CeY2Cd9 (Immm)

This crystal was derived from CeCd3 (Fm-3m) by replacing 66.7% of the Ce by Y in an ordered pattern.

Method
PBEsol: plane-wave DFT (GPAW), gave the structure
PET-OMat-S: machine-learned potential, relaxed for itself
r2SCAN: meta-GGA DFT (VASP), at the PBEsol geometry

Computing times, on virtual CPUs of a shared AMD EPYC server
Method | k-points | One run
PBEsol (GPAW) | 7×7×7 | 7.8 min on 8 CPUs
r2SCAN (VASP) | 7×7×7 | not given
PET-OMat-S | n/a | under 1 s on 1 CPU
One run is the wall time to compute the 12-atom cell from scratch, at fixed geometry with those k-points, plus any analysis of its bands, orbitals and charges, which differs between methods.

The density of states is a broadened average over interpolated bands, and can be 20% or more from the value at the Fermi level itself. The spins were started parallel, and another order may lie lower.

Structure
data_CeY2Cd9
_symmetry_space_group_name_H-M 'Immm'
_symmetry_Int_Tables_number 71
_cell_length_a 5.001
_cell_length_b 7.084
_cell_length_c 14.998
_cell_angle_alpha 90
_cell_angle_beta 90
_cell_angle_gamma 90
loop_
_atom_site_label
_atom_site_fract_x
_atom_site_fract_y
_atom_site_fract_z
Cd1 0 0.5 0
Cd2 0.5 0 0.1655
Cd3 0 0.2531 0.1697
Cd4 0 0.2443 0.5
Y1 0 0 0.3342
Ce1 0 0 0

Properties
Property | PBEsol | PET-OMat-S | r2SCAN
Formation energy (eV/atom) | −0.275 | −0.265 | n/a
Spin moment per atom (μB) | 0.08 | n/a | 0.09
Volume per atom (Å³) | 22.14 | 23.81 | n/a
Bulk modulus (GPa) | n/a | 52 | n/a
Density of states within 0.4 eV of E_F (states/eV per atom) | 1.04 | n/a | 0.43

It has no band gap in PBEsol, and the states at the Fermi level are mainly Ce f. PBEsol in our DFT code has no result, as its electronic state failed the program's own checks. LDA in our DFT code has no result, as its electronic state failed the program's own checks.

Stability
At 0 K, PET-OMat-S finds no imaginary vibration in a supercell of 24 atoms. Its PBEsol energy of mixing from CeCd3 and YCd3 in the Fm-3m structure is +7 meV/atom.